Relaxed structures: Ba2N2Te

In Ba2N2Te, every N atom was replaced by C or O. Each began in the structure of Ba2N2Te, and the atoms and the lattice relaxed within its symmetry.

Ba2N2Te (C2/m), relaxed in PBEsol (our DFT code):
{"group": "C2/m", "cell": {"a": 7.846, "b": 4.505, "c": 8.211, "beta": 112.95}, "sites": [["Ba", "4i", 0.2221, 0, 0.7166], ["N", "4i", 0.0517, 0.5, 0.4605], ["Te", "2a", 0, 0, 0]]}

Ba2N2Te (C2/m), relaxed in rev-vdW-DF2 (VASP):
{"group": "C2/m", "cell": {"a": 7.909, "b": 4.534, "c": 8.276, "beta": 113.02}, "sites": [["Ba", "4i", 0.2216, 0, 0.7164], ["N", "4i", 0.0515, 0.5, 0.4603], ["Te", "2a", 0, 0, 0]]}

Ba2N2Te (C2/m), relaxed in MS-PBEl (VASP):
{"group": "C2/m", "cell": {"a": 8.058, "b": 4.619, "c": 8.355, "beta": 112.51}, "sites": [["Ba", "4i", 0.2265, 0, 0.7194], ["N", "4i", 0.0505, 0.5, 0.4603], ["Te", "2a", 0, 0, 0]]}

Ba2N2Te (C2/m), relaxed in r2SCAN+D3(BJ)-ATM (our DFT code):
{"group": "C2/m", "cell": {"a": 7.931, "b": 4.564, "c": 8.285, "beta": 113.13}, "sites": [["Ba", "4i", 0.2215, 0, 0.7162], ["N", "4i", 0.0509, 0.5, 0.4609], ["Te", "2a", 0, 0, 0]]}

Ba2N2Te (C2/m), relaxed in HSE06 (our DFT code):
{"group": "C2/m", "cell": {"a": 7.959, "b": 4.624, "c": 8.258, "beta": 113.21}, "sites": [["Ba", "4i", 0.2235, 0, 0.7169], ["N", "4i", 0.0498, 0.5, 0.461], ["Te", "2a", 0, 0, 0]]}

Ba2N2Te (C2/m), relaxed in HISS (our DFT code):
{"group": "C2/m", "cell": {"a": 8.04, "b": 4.655, "c": 8.112, "beta": 114.55}, "sites": [["Ba", "4i", 0.2155, 0, 0.7093], ["N", "4i", 0.0504, 0.5, 0.4619], ["Te", "2a", 0, 0, 0]]}

Ba2N2Te (C2/m), relaxed in WC (SIESTA):
{"group": "C2/m", "cell": {"a": 7.82, "b": 4.494, "c": 8.247, "beta": 113.27}, "sites": [["Ba", "4i", 0.2183, 0, 0.7142], ["N", "4i", 0.0544, 0.5, 0.4601], ["Te", "2a", 0, 0, 0]]}

Ba2C2Te (C2/m), relaxed in PBEsol (our DFT code):
{"group": "C2/m", "cell": {"a": 8.738, "b": 4.586, "c": 8.034, "beta": 110.86}, "sites": [["Ba", "4i", 0.2343, 0, 0.7264], ["C", "4i", 0.0732, 0.5, 0.5031], ["Te", "2a", 0, 0, 0]]}

Ba2C2Te (C2/m), relaxed in rev-vdW-DF2 (VASP):
{"group": "C2/m", "cell": {"a": 8.81, "b": 4.611, "c": 8.12, "beta": 111.87}, "sites": [["Ba", "4i", 0.2299, 0, 0.7257], ["C", "4i", 0.0678, 0.5, 0.49], ["Te", "2a", 0, 0, 0]]}

Ba2C2Te (C2/m), relaxed in MS-PBEl (VASP):
{"group": "C2/m", "cell": {"a": 8.917, "b": 4.699, "c": 8.273, "beta": 111.59}, "sites": [["Ba", "4i", 0.2333, 0, 0.7269], ["C", "4i", 0.0678, 0.5, 0.4919], ["Te", "2a", 0, 0, 0]]}

Ba2C2Te (C2/m), relaxed in r2SCAN+D3(BJ)-ATM (our DFT code):
{"group": "C2/m", "cell": {"a": 8.815, "b": 4.637, "c": 8.188, "beta": 112.12}, "sites": [["Ba", "4i", 0.2293, 0, 0.7261], ["C", "4i", 0.0655, 0.5, 0.4865], ["Te", "2a", 0, 0, 0]]}

Ba2C2Te (C2/m), relaxed in HSE06 (our DFT code):
{"group": "C2/m", "cell": {"a": 8.827, "b": 4.648, "c": 8.209, "beta": 111.79}, "sites": [["Ba", "4i", 0.2315, 0, 0.7266], ["C", "4i", 0.0666, 0.5, 0.4892], ["Te", "2a", 0, 0, 0]]}

Ba2C2Te (C2/m), relaxed in HISS (our DFT code):
{"group": "C2/m", "cell": {"a": 8.793, "b": 4.638, "c": 8.212, "beta": 112.02}, "sites": [["Ba", "4i", 0.23, 0, 0.7262], ["C", "4i", 0.0648, 0.5, 0.4862], ["Te", "2a", 0, 0, 0]]}

Ba2C2Te (C2/m), relaxed in WC (SIESTA):
{"group": "C2/m", "cell": {"a": 8.772, "b": 4.576, "c": 8.083, "beta": 111.97}, "sites": [["Ba", "4i", 0.229, 0, 0.7262], ["C", "4i", 0.0702, 0.5, 0.4905], ["Te", "2a", 0, 0, 0]]}

Ba2O2Te (C2/m), relaxed in PBEsol (our DFT code):
{"group": "C2/m", "cell": {"a": 8.015, "b": 4.223, "c": 8.052, "beta": 112.98}, "sites": [["Ba", "4i", 0.2062, 0, 0.7035], ["O", "4i", 0.0665, 0.5, 0.4581], ["Te", "2a", 0, 0, 0]]}

Ba2O2Te (C2/m), relaxed in rev-vdW-DF2 (VASP):
{"group": "C2/m", "cell": {"a": 8.093, "b": 4.247, "c": 8.134, "beta": 113.16}, "sites": [["Ba", "4i", 0.2051, 0, 0.7042], ["O", "4i", 0.0664, 0.5, 0.4563], ["Te", "2a", 0, 0, 0]]}

Ba2O2Te (C2/m), relaxed in MS-PBEl (VASP):
{"group": "C2/m", "cell": {"a": 8.273, "b": 4.319, "c": 8.235, "beta": 113.08}, "sites": [["Ba", "4i", 0.2066, 0, 0.7064], ["O", "4i", 0.0733, 0.5, 0.4659], ["Te", "2a", 0, 0, 0]]}

Ba2O2Te (C2/m), relaxed in r2SCAN+D3(BJ)-ATM (our DFT code):
{"group": "C2/m", "cell": {"a": 8.113, "b": 4.263, "c": 8.149, "beta": 113.32}, "sites": [["Ba", "4i", 0.2047, 0, 0.7037], ["O", "4i", 0.0648, 0.5, 0.4567], ["Te", "2a", 0, 0, 0]]}

Ba2O2Te (C2/m), relaxed in HSE06 (our DFT code):
{"group": "C2/m", "cell": {"a": 8.147, "b": 4.279, "c": 8.158, "beta": 112.99}, "sites": [["Ba", "4i", 0.2071, 0, 0.7047], ["O", "4i", 0.0682, 0.5, 0.4629], ["Te", "2a", 0, 0, 0]]}

Ba2O2Te (C2/m), relaxed in HISS (our DFT code):
{"group": "C2/m", "cell": {"a": 8.111, "b": 4.267, "c": 8.146, "beta": 113.06}, "sites": [["Ba", "4i", 0.2065, 0, 0.7038], ["O", "4i", 0.0658, 0.5, 0.4611], ["Te", "2a", 0, 0, 0]]}
